Relaxed structures: Ga5Al2Sb7

One point defect at a time was put into Ga5Al2Sb7: Ga vacancy (site 4 of 5); Ga-on-Sb antisite (site 1 of 7); Al-on-Sb antisite (site 6 of 7). The perfect cell has 42 atoms. Its lattice was held, and the atoms relaxed.

Ga5Al2Sb7 (started in R3m), relaxed in PBEsol (doubtful: it relaxed to a cell whose proportions differ from the given one's by over 8%):
{"group": "Cm", "cell": {"a": 7.504, "b": 4.333, "c": 24.86, "beta": 95.78}, "sites": [["Al", "2a", 0.2143, 0.5, 0.1426], ["Al", "2a", 0.3572, 0.5, 0.5714], ["Ga", "2a", 0.0717, 0.5, 0.7149], ["Ga", "2a", 0.1428, 0, 0.4283], ["Ga", "2a", 0.2857, 0, 0.8571], ["Ga", "2a", 0.4287, 0, 0.2861], ["Ga", "2a", 0.4998, 0.5, 0.9994], ["Sb", "2a", 0.0356, 0, 0.1066], ["Sb", "2a", 0.1072, 0.5, 0.8217], ["Sb", "2a", 0.1785, 0, 0.5354], ["Sb", "2a", 0.2501, 0.5, 0.2504], ["Sb", "2a", 0.3213, 0, 0.964], ["Sb", "2a", 0.3931, 0.5, 0.6792], ["Sb", "2a", 0.4643, 0, 0.3929]]}

Ga5Al2Sb7 (R3m), relaxed in r2SCAN+rVV10:
{"group": "R3m", "cell": {"a": 4.329, "c": 74.175}, "sites": [["Al", "3a", 0, 0, 0.1428], ["Al", "3a", 0, 0, 0.2858], ["Ga", "3a", 0, 0, 0.0002], ["Ga", "3a", 0, 0, 0.4283], ["Ga", "3a", 0, 0, 0.5713], ["Ga", "3a", 0, 0, 0.7143], ["Ga", "3a", 0, 0, 0.8572], ["Sb", "3a", 0, 0, 0.1069], ["Sb", "3a", 0, 0, 0.2499], ["Sb", "3a", 0, 0, 0.3927], ["Sb", "3a", 0, 0, 0.5357], ["Sb", "3a", 0, 0, 0.6787], ["Sb", "3a", 0, 0, 0.8215], ["Sb", "3a", 0, 0, 0.9645]]}

A neutral Ga vacancy (site 4 of 5) in Ga5Al2Sb7 (R3m), 42-atom cell, spin-polarized, relaxed in r2SCAN:
41
Lattice="-6.5207 -3.7647 0 6.5207 -3.7647 0 2.1736 1.2549 24.8273" pbc="T T T"
Ga -2.175 -3.766 0.013
Ga 2.173 -3.764 0.001
Ga 0 -0.001 0.001
Sb -2.174 -3.765 2.691
Sb 2.173 -3.765 2.675
Sb 0 0 2.675
Al 2.167 -6.271 3.594
Al 0.006 -2.507 3.594
Al 4.347 -2.517 3.594
Sb -4.347 -2.511 6.283
Sb -0.002 -2.511 6.282
Sb 4.346 -2.509 6.283
Ga -0.009 -5.016 7.214
Ga -2.175 -1.265 7.214
Ga 2.179 -1.252 7.212
Sb -0.172 -4.922 9.869
Sb -2.175 -1.453 9.869
Sb 2.349 -1.154 9.867
Ga 2.172 -3.763 10.586
Ga 0.001 -0.002 10.586
Sb -2.17 -3.763 13.045
Sb 2.176 -3.763 13.27
Sb 0.003 0.001 13.27
Al -4.295 -2.537 14.088
Al -0.048 -2.537 14.089
Al 4.35 -2.451 14.088
Sb -4.335 -2.516 16.799
Sb -0.011 -2.516 16.802
Sb 4.348 -2.496 16.799
Ga 0.003 -5.022 17.69
Ga 4.347 -5.015 17.69
Ga 2.171 -1.257 17.69
Sb 0.003 -5.022 20.369
Sb 4.347 -5.016 20.369
Sb 2.17 -1.257 20.368
Ga -2.174 -3.765 21.255
Ga 2.172 -3.765 21.264
Ga -0.001 -0.001 21.264
Sb -2.173 -3.764 23.932
Sb 2.172 -3.764 23.938
Sb 0 -0.002 23.938

A neutral Ga vacancy (site 4 of 5) in Ga5Al2Sb7 (R3m), 42-atom cell, spin-polarized, relaxed in PBEsol (doubtful: it relaxed to a cell whose proportions differ from the given one's by over 8%):
41
Lattice="-6.499 -3.7522 0 6.499 -3.7522 0 2.1663 1.2507 24.7334" pbc="T T T"
Ga -2.169 -3.754 0.032
Ga 2.165 -3.752 0.012
Ga 0 -0.001 0.012
Sb -2.168 -3.753 2.704
Sb 2.165 -3.753 2.678
Sb -0.001 -0.001 2.678
Al 2.156 -6.25 3.611
Al 0.007 -2.497 3.61
Al 4.331 -2.512 3.611
Sb 2.162 -6.253 6.296
Sb 0.001 -2.501 6.295
Sb 4.331 -2.505 6.296
Ga -0.014 -4.997 7.226
Ga -2.168 -1.266 7.226
Ga 2.175 -1.245 7.227
Sb -0.249 -4.861 9.88
Sb -2.168 -1.538 9.88
Sb 2.417 -1.106 9.881
Ga 2.165 -3.751 10.506
Ga 0.001 -0.002 10.506
Sb -2.163 -3.751 12.867
Sb 2.169 -3.75 13.196
Sb 0.003 0.002 13.196
Al -4.264 -2.538 13.999
Al -0.064 -2.538 13.999
Al 4.336 -2.424 13.999
Sb -4.316 -2.509 16.707
Sb -0.014 -2.509 16.709
Sb 4.335 -2.484 16.707
Ga 0.007 -5.006 17.604
Ga 4.333 -4.995 17.604
Ga 2.162 -1.253 17.603
Sb 0.005 -5.005 20.277
Sb 4.333 -4.997 20.277
Sb 2.163 -1.253 20.276
Ga -2.166 -3.752 21.17
Ga 2.165 -3.751 21.183
Ga 0 -0.002 21.183
Sb -2.164 -3.751 23.841
Sb 2.163 -3.751 23.85
Sb 0 -0.003 23.85

A neutral Ga vacancy (site 4 of 5) in Ga5Al2Sb7 (R3m), 42-atom cell, spin-polarized, relaxed in r2SCAN+rVV10:
41
Lattice="-6.4937 -3.7491 0 6.4937 -3.7491 0 2.1646 1.2497 24.725" pbc="T T T"
Ga -2.167 -3.751 0.016
Ga 2.163 -3.749 0
Ga 0 -0.001 0
Sb -2.167 -3.751 2.684
Sb 2.162 -3.75 2.664
Sb -0.002 -0.002 2.664
Al 2.155 -6.245 3.586
Al 0.004 -2.497 3.585
Al 4.327 -2.509 3.586
Sb 2.159 -6.251 6.268
Sb -0.006 -2.503 6.267
Sb 4.324 -2.503 6.268
Ga -0.016 -4.996 7.198
Ga -2.17 -1.265 7.198
Ga 2.167 -1.248 7.193
Sb -0.194 -4.893 9.846
Sb -2.17 -1.471 9.846
Sb 2.36 -1.137 9.838
Ga 2.161 -3.745 10.537
Ga 0.002 -0.005 10.537
Sb -2.154 -3.743 12.937
Sb 2.171 -3.744 13.212
Sb 0.008 0.003 13.212
Al -4.263 -2.529 14.02
Al -0.051 -2.529 14.025
Al 4.337 -2.427 14.02
Sb -4.314 -2.505 16.723
Sb -0.011 -2.506 16.729
Sb 4.332 -2.483 16.723
Ga 0.006 -5.002 17.614
Ga 4.33 -4.992 17.614
Ga 2.163 -1.251 17.614
Sb 0.004 -5.001 20.281
Sb 4.329 -4.994 20.281
Sb 2.161 -1.252 20.281
Ga -2.164 -3.749 21.164
Ga 2.163 -3.748 21.175
Ga 0 -0.001 21.175
Sb -2.163 -3.748 23.831
Sb 2.162 -3.748 23.839
Sb -0.001 -0.003 23.839

A neutral Ga-on-Sb antisite (site 1 of 7) in Ga5Al2Sb7 (R3m), 42-atom cell, relaxed in r2SCAN:
42
Lattice="-6.5207 -3.7647 0 6.5207 -3.7647 0 2.1736 1.2549 24.8273" pbc="T T T"
Sb -2.173 -3.764 2.593
Sb 2.174 -3.766 2.594
Sb 6.52 -3.764 2.594
Al -4.347 -2.516 3.487
Al 0.005 -2.507 3.487
Al 4.342 -2.507 3.487
Sb 2.175 -6.272 6.186
Sb 0 -2.51 6.186
Sb 4.35 -2.509 6.186
Ga 0.001 -5.019 7.075
Ga -2.172 -1.254 7.075
Ga 2.175 -1.254 7.071
Sb 0.001 -5.019 9.745
Sb -2.173 -1.255 9.745
Sb 2.175 -1.254 9.743
Ga -2.173 -3.764 10.632
Ga 2.174 -3.765 10.63
Ga 0 0 10.63
Sb -2.173 -3.765 13.308
Sb 2.174 -3.764 13.305
Sb 0.001 0 13.305
Al 2.173 -6.274 14.208
Al 0.001 -2.509 14.209
Al 4.347 -2.511 14.208
Sb -4.347 -2.51 16.896
Sb -0.001 -2.51 16.896
Sb 4.347 -2.509 16.896
Ga -0.004 -5.018 17.793
Ga -2.174 -1.259 17.793
Ga 2.177 -1.253 17.793
Sb -0.019 -5.01 20.452
Sb -2.175 -1.276 20.452
Sb 2.191 -1.245 20.453
Ga 2.172 -3.766 21.319
Ga -0.001 0 21.319
Ga -2.174 -3.765 21.443
Ga -2.174 -3.765 23.938
Sb 2.173 -3.766 23.974
Sb 6.52 -3.765 23.974
Ga -4.215 -2.589 24.719
Ga -0.135 -2.588 24.717
Ga 4.345 -2.356 24.719

A neutral Ga-on-Sb antisite (site 1 of 7) in Ga5Al2Sb7 (R3m), 42-atom cell, relaxed in PBEsol (doubtful: it relaxed to a cell whose proportions differ from the given one's by over 8%):
42
Lattice="-6.499 -3.7522 0 6.499 -3.7522 0 2.1663 1.2507 24.7334" pbc="T T T"
Sb -2.164 -3.751 2.571
Sb 2.166 -3.756 2.571
Sb 6.496 -3.75 2.571
Al -4.333 -2.51 3.467
Al 0.007 -2.498 3.468
Al 4.326 -2.497 3.467
Sb 2.169 -6.252 6.159
Sb 0 -2.501 6.159
Sb 4.336 -2.501 6.159
Ga 0.001 -5.002 7.043
Ga 2.168 -1.25 7.04
Ga -2.165 -1.25 7.043
Sb 0.001 -5.002 9.705
Sb -2.165 -1.25 9.705
Sb 2.168 -1.25 9.703
Ga -2.166 -3.752 10.59
Ga 2.167 -3.752 10.588
Ga 0 0 10.588
Sb -2.166 -3.752 13.256
Sb 2.167 -3.751 13.254
Sb 0.001 0 13.254
Al 2.166 -6.253 14.159
Al 0.001 -2.501 14.16
Al 4.333 -2.502 14.159
Sb -4.331 -2.502 16.84
Sb -0.001 -2.502 16.84
Sb 4.333 -2.5 16.84
Ga -0.003 -5.002 17.732
Ga -2.167 -1.254 17.732
Ga 2.169 -1.249 17.732
Sb -0.02 -4.993 20.383
Sb -2.168 -1.273 20.383
Sb 2.185 -1.24 20.385
Ga 2.165 -3.753 21.246
Ga -0.002 -0.001 21.246
Ga -2.167 -3.752 21.37
Ga -2.168 -3.753 23.856
Sb 2.166 -3.753 23.895
Sb 6.498 -3.752 23.895
Ga -4.2 -2.581 24.613
Ga -0.136 -2.58 24.61
Ga 4.33 -2.347 24.613

A neutral Ga-on-Sb antisite (site 1 of 7) in Ga5Al2Sb7 (R3m), 42-atom cell, relaxed in r2SCAN+rVV10:
42
Lattice="-6.4937 -3.7491 0 6.4937 -3.7491 0 2.1646 1.2497 24.725" pbc="T T T"
Sb -2.164 -3.749 2.575
Sb 2.165 -3.75 2.575
Sb 6.493 -3.749 2.575
Al -4.329 -2.505 3.469
Al 0.005 -2.496 3.47
Al 4.324 -2.496 3.469
Sb 2.166 -6.246 6.16
Sb 0 -2.5 6.16
Sb 4.332 -2.499 6.16
Ga 0.001 -4.998 7.045
Ga -2.163 -1.249 7.045
Ga 2.166 -1.249 7.041
Sb 0.001 -4.998 9.704
Sb -2.164 -1.249 9.704
Sb 2.166 -1.249 9.701
Ga -2.164 -3.749 10.587
Ga 2.165 -3.749 10.585
Ga 0 0 10.585
Sb 2.165 -3.748 13.248
Sb 0.001 0 13.248
Sb -2.164 -3.749 13.251
Al 2.164 -6.248 14.152
Al 0.001 -2.499 14.153
Al 4.329 -2.5 14.152
Sb -4.329 -2.5 16.832
Sb -0.001 -2.5 16.832
Sb 4.329 -2.499 16.832
Ga -0.004 -4.997 17.725
Ga -2.165 -1.254 17.725
Ga 2.168 -1.248 17.724
Sb -0.019 -4.989 20.373
Sb -2.166 -1.271 20.373
Sb 2.182 -1.239 20.374
Ga 2.163 -3.75 21.234
Ga -0.002 -0.001 21.234
Ga -2.165 -3.749 21.358
Ga -2.165 -3.75 23.842
Sb 2.164 -3.75 23.879
Sb -0.001 0 23.879
Ga -4.196 -2.579 24.611
Ga -0.136 -2.578 24.608
Ga 4.327 -2.345 24.611

A neutral Al-on-Sb antisite (site 6 of 7) in Ga5Al2Sb7 (R3m), 42-atom cell, relaxed in r2SCAN:
42
Lattice="-6.5207 -3.7647 0 6.5207 -3.7647 0 2.1736 1.2549 24.8273" pbc="T T T"
Ga -2.175 -3.763 0.028
Ga 2.174 -3.767 0.028
Ga 0.003 0.001 0.029
Sb -2.178 -3.762 2.694
Sb 2.173 -3.77 2.694
Sb 0.007 0.004 2.696
Al -4.345 -2.509 3.612
Al 0 -2.51 3.594
Al 4.347 -2.51 3.594
Al -4.349 -2.511 6.256
Sb 0 -2.51 6.269
Sb 4.347 -2.51 6.269
Ga 0.101 -5.079 7.005
Ga -2.277 -1.315 7.002
Ga 2.172 -1.137 7.005
Sb -0.005 -5.017 9.696
Sb -2.17 -1.253 9.696
Sb 2.173 -1.261 9.696
Ga -2.187 -3.758 10.585
Ga 2.172 -3.779 10.585
Ga 0.011 0.006 10.585
Sb -2.173 -3.764 13.268
Sb 2.174 -3.765 13.268
Sb -0.001 0 13.268
Al -4.348 -2.51 14.16
Al 0 -2.51 14.16
Al 4.347 -2.51 14.16
Sb -4.346 -2.509 16.854
Sb 0.001 -2.509 16.855
Sb 4.348 -2.509 16.855
Ga 0 -5.019 17.746
Ga -2.173 -1.255 17.748
Ga 2.174 -1.255 17.746
Sb 0.001 -5.02 20.413
Sb -2.173 -1.255 20.414
Sb 2.174 -1.254 20.413
Ga -2.174 -3.765 21.302
Ga 2.173 -3.765 21.302
Ga 0.001 0.001 21.302
Sb -2.173 -3.761 23.967
Sb 2.177 -3.766 23.967
Sb -0.001 -0.001 23.968

A neutral Al-on-Sb antisite (site 6 of 7) in Ga5Al2Sb7 (R3m), 42-atom cell, relaxed in PBEsol (doubtful: it relaxed to a cell whose proportions differ from the given one's by over 8%):
42
Lattice="-6.499 -3.7522 0 6.499 -3.7522 0 2.1663 1.2507 24.7334" pbc="T T T"
Ga -2.167 -3.751 0.031
Ga 2.167 -3.754 0.031
Ga 0.002 0.001 0.032
Sb 2.166 -3.759 2.687
Sb -2.173 -3.749 2.687
Sb 0.008 0.005 2.69
Al -4.331 -2.5 3.611
Al -0.001 -2.502 3.588
Al 4.332 -2.502 3.588
Al -4.334 -2.502 6.236
Sb 0 -2.502 6.258
Sb 4.332 -2.501 6.258
Ga 0.102 -5.062 6.971
Ga -2.27 -1.311 6.967
Ga 2.166 -1.133 6.971
Sb -0.007 -4.999 9.651
Sb 2.166 -1.259 9.651
Sb -2.162 -1.248 9.65
Ga 2.165 -3.768 10.538
Ga -2.181 -3.745 10.538
Ga 0.012 0.007 10.537
Sb -2.166 -3.751 13.211
Sb 2.167 -3.753 13.211
Sb -0.001 0 13.21
Al -4.333 -2.502 14.105
Al 0 -2.501 14.105
Al 4.333 -2.501 14.105
Sb -4.331 -2.501 16.791
Sb 0.001 -2.501 16.792
Sb 4.334 -2.501 16.792
Ga 0 -5.002 17.679
Ga -2.165 -1.25 17.681
Ga 2.167 -1.251 17.679
Sb 0 -5.003 20.337
Sb -2.166 -1.25 20.338
Sb 2.167 -1.25 20.337
Ga -2.167 -3.753 21.223
Ga 2.166 -3.752 21.223
Ga 0.002 0.001 21.223
Sb 2.17 -3.754 23.88
Sb -2.166 -3.748 23.88
Sb -0.002 -0.001 23.88

A neutral Al-on-Sb antisite (site 6 of 7) in Ga5Al2Sb7 (R3m), 42-atom cell, relaxed in r2SCAN+rVV10:
42
Lattice="-6.4937 -3.7491 0 6.4937 -3.7491 0 2.1646 1.2497 24.725" pbc="T T T"
Ga 2.165 -3.751 0.027
Ga -2.166 -3.748 0.027
Ga 0.002 0.001 0.027
Sb 2.165 -3.755 2.681
Sb -2.17 -3.746 2.681
Sb 0.007 0.004 2.683
Al -4.327 -2.498 3.601
Al 0 -2.5 3.58
Al 4.329 -2.499 3.58
Al -4.331 -2.5 6.235
Sb 0 -2.5 6.248
Sb 4.328 -2.499 6.248
Ga 0.1 -5.058 6.975
Ga -2.267 -1.309 6.972
Ga 2.163 -1.134 6.975
Sb -0.006 -4.996 9.655
Sb 2.164 -1.256 9.655
Sb -2.161 -1.248 9.654
Ga 2.163 -3.764 10.539
Ga -2.178 -3.743 10.539
Ga 0.011 0.006 10.539
Sb -2.164 -3.749 13.21
Sb 2.165 -3.749 13.21
Sb -0.001 0 13.21
Al -4.33 -2.5 14.102
Al 0 -2.499 14.102
Al 4.329 -2.499 14.102
Sb -4.328 -2.499 16.786
Sb 0.001 -2.499 16.787
Sb 4.33 -2.499 16.787
Ga 0 -4.998 17.675
Ga -2.164 -1.249 17.677
Ga 2.165 -1.25 17.675
Sb 0.001 -4.999 20.33
Sb -2.164 -1.249 20.331
Sb 2.165 -1.249 20.33
Ga -2.165 -3.75 21.214
Ga 2.164 -3.749 21.214
Ga 0.001 0.001 21.214
Sb 2.168 -3.75 23.868
Sb -2.164 -3.746 23.868
Sb -0.001 -0.001 23.868
